Relaxed structures: InGaSSe

In InGaSSe, every In atom was replaced by Na, Au or Tl. Each began in the structure of InGaSSe, and the atoms and the lattice relaxed within its symmetry.

InGaSSe (P3m1), relaxed in rev-vdW-DF2 (VASP):
{"group": "P3m1", "cell": {"a": 3.835, "c": 8.04}, "sites": [["Ga", "1b", "1/3", "2/3", 0.3142], ["In", "1b", "1/3", "2/3", 0.987], ["S", "1a", 0, 0, 0.4377], ["Se", "1c", "2/3", "1/3", 0.8124]]}

InGaSSe (P3m1), relaxed in LDA (SIESTA):
{"group": "P3m1", "cell": {"a": 3.793, "c": 7.836}, "sites": [["Ga", "1b", "1/3", "2/3", 0.3158], ["In", "1b", "1/3", "2/3", 0.9856], ["S", "1a", 0, 0, 0.4428], ["Se", "1c", "2/3", "1/3", 0.807]]}

NaGaSSe (P3m1), unstable to distortion according to a learned potential, relaxed in rev-vdW-DF2 (VASP) (doubtful):
{"group": "P3m1", "cell": {"a": 3.606, "c": 8.613}, "sites": [["Ga", "1b", "1/3", "2/3", 0.3356], ["Na", "1b", "1/3", "2/3", 0.9879], ["S", "1a", 0, 0, 0.4678], ["Se", "1c", "2/3", "1/3", 0.76]]}

NaGaSSe (P3m1), unstable to distortion according to a learned potential, relaxed in r2SCAN+D3(BJ) (VASP):
{"group": "P3m1", "cell": {"a": 3.577, "c": 8.66}, "sites": [["Ga", "1b", "1/3", "2/3", 0.3345], ["Na", "1b", "1/3", "2/3", 0.9892], ["S", "1a", 0, 0, 0.461], ["Se", "1c", "2/3", "1/3", 0.7666]]}

AuGaSSe (P3m1), unstable to distortion according to a learned potential, relaxed in rev-vdW-DF2 (VASP):
{"group": "P3m1", "cell": {"a": 3.69, "c": 7.527}, "sites": [["Au", "1b", "1/3", "2/3", 0.9834], ["Ga", "1b", "1/3", "2/3", 0.3116], ["S", "1a", 0, 0, 0.4583], ["Se", "1c", "2/3", "1/3", 0.798]]}

AuGaSSe (P3m1), unstable to distortion according to a learned potential, relaxed in r2SCAN+D3(BJ) (VASP):
{"group": "P3m1", "cell": {"a": 3.717, "c": 7.478}, "sites": [["Au", "1b", "1/3", "2/3", 0.982], ["Ga", "1b", "1/3", "2/3", 0.3096], ["S", "1a", 0, 0, 0.4477], ["Se", "1c", "2/3", "1/3", 0.812]]}

TlGaSSe (P3m1), relaxed in rev-vdW-DF2 (VASP):
{"group": "P3m1", "cell": {"a": 3.881, "c": 7.971}, "sites": [["Ga", "1b", "1/3", "2/3", 0.321], ["S", "1a", 0, 0, 0.4398], ["Se", "1c", "2/3", "1/3", 0.8013], ["Tl", "1b", "1/3", "2/3", 0.9891]]}

TlGaSSe (P3m1), relaxed in r2SCAN+D3(BJ) (VASP):
{"group": "P3m1", "cell": {"a": 3.83, "c": 8.081}, "sites": [["Ga", "1b", "1/3", "2/3", 0.3165], ["S", "1a", 0, 0, 0.4321], ["Se", "1c", "2/3", "1/3", 0.8094], ["Tl", "1b", "1/3", "2/3", 0.9934]]}

TlGaSSe (P3m1), relaxed in LDA (SIESTA):
{"group": "P3m1", "cell": {"a": 3.844, "c": 7.728}, "sites": [["Ga", "1b", "1/3", "2/3", 0.3238], ["S", "1a", 0, 0, 0.4466], ["Se", "1c", "2/3", "1/3", 0.7941], ["Tl", "1b", "1/3", "2/3", 0.9868]]}

AuGaSSe (P3m1), held on the lattice of InGaSSe, relaxed in rev-vdW-DF2 (VASP):
{"group": "P3m1", "cell": {"a": 3.835, "c": 8.041}, "sites": [["Au", "1b", "1/3", "2/3", 0.9872], ["Ga", "1b", "1/3", "2/3", 0.298], ["S", "1a", 0, 0, 0.4257], ["Se", "1c", "2/3", "1/3", 0.8403]]}

AuGaSSe (P3m1), held on the lattice of InGaSSe, relaxed in r2SCAN+D3(BJ) (VASP):
{"group": "P3m1", "cell": {"a": 3.799, "c": 8.099}, "sites": [["Au", "1b", "1/3", "2/3", 0.99], ["Ga", "1b", "1/3", "2/3", 0.2949], ["S", "1a", 0, 0, 0.4176], ["Se", "1c", "2/3", "1/3", 0.8487]]}
